Magnetic moments of GdAu9Si2 (I41/amd)

The starting structure is that of CeNi9Si2 (I41/amd), with Ce replaced by Gd, and Ni replaced by Au.

Method
VASP relaxed the atoms and the lattice in PBE+U, with PBE PAW potentials (Si, Gd, Au), a 520 eV cutoff, Gaussian smearing of 0.1 eV, U = 6 eV on Gd f and 4×4×4 k-points along the computed cell's own vectors. The spins are collinear and spin–orbit coupling is left out, so no moment has an orbital part. An atom's moment is the part within a sphere round it, so the atoms' moments needn't add up to the cell's. In a test, a search of spin orders like the one below ended with antiparallel spins for three in four known antiferromagnets, and with parallel ones for seven in eight ferromagnets.

Computing times, on virtual CPUs of a shared Intel Xeon server
Method | k-points | Work | Runs | Total CPU time
PBE+U (VASP) | 4×4×4 | 1 cell of 24 atoms, relaxed | 6 | 8.3 h
A total includes any relaxation, mostly from another method's geometry, and further runs for band edges, spin states, other properties or references, whose cells and meshes can differ.

A machine-learned potential finds that the relaxed structure, once disturbed, distorts and gains about 48 meV per atom or more. The PBE+U formation energy is against the pure elements, each relaxed by the same method, and has no fitted corrections. In a test on known compounds, such values lay typically 0.05 eV per atom from measured enthalpies, and over 0.18 in one case of ten. It doesn't show whether the crystal is stable against other compounds.

Results
Property | Method and value
Net spin moment of the 24-atom cell | PBE+U gives 0.00 μB
Formation energy | PBE+U gives −0.173 eV/atom
Volume | PBE+U gives 18.94 Å³ per atom

In PBE+U the state given has antiparallel spins that cancel, and no gap or one of under 0.1 eV. Its spins started with sizes of 7 μB on Gd. The crystal was first relaxed from a start with parallel spins, and one other pattern of signs was then tried at that geometry. That lay 1 meV per atom of Gd below the first state, so it was relaxed in its turn and is the one given. The first had parallel spins, with a net moment of 14.29 μB for this cell. So small a difference leaves the true order open. The relaxation kept the symmetry of the atoms and their starting spins. Any distortions of under 0.02 Å were then averaged out.

Structure
The crystal is tetragonal (I41/amd). Its 24-atom cell in fractional coordinates:
a, b, c = 8.715, 8.715, 8.715 Å; α, β, γ = 99.91°, 99.91°, 130.99°
Si 0.375 0.125 0.25
Si 0.875 0.625 0.75
Si 0.875 0.125 0.25
Si 0.875 0.125 0.75
Gd 0.25 0.75 0.5
Gd 0.5 0.5 0
Au 0 0 0
Au 0.75 0.25 0.5
Au 0.4074 0.21 0.5537
Au 0.4074 0.8538 0.1974
Au 0.96 0.6574 0.0537
Au 0.96 0.9063 0.3026
Au 0.6563 0.21 0.8026
Au 0.6563 0.8538 0.4463
Au 0.6038 0.6574 0.6974
Au 0.6038 0.9063 0.9463
Au 0.3426 0.04 0.9463
Au 0.3426 0.3962 0.3026
Au 0.79 0.5926 0.4463
Au 0.79 0.3437 0.1974
Au 0.0937 0.04 0.6974
Au 0.0937 0.3962 0.0537
Au 0.1462 0.5926 0.8026
Au 0.1462 0.3437 0.5537

Spin moments in μB, in the same order of atoms:
PBE+U: 0.00 0.00 0.00 0.00 6.91 −6.91 0.00 0.00 0.00 0.00 0.00 0.00 0.00 0.00 0.00 0.00 0.00 0.00 0.00 0.00 0.00 0.00 0.00 0.00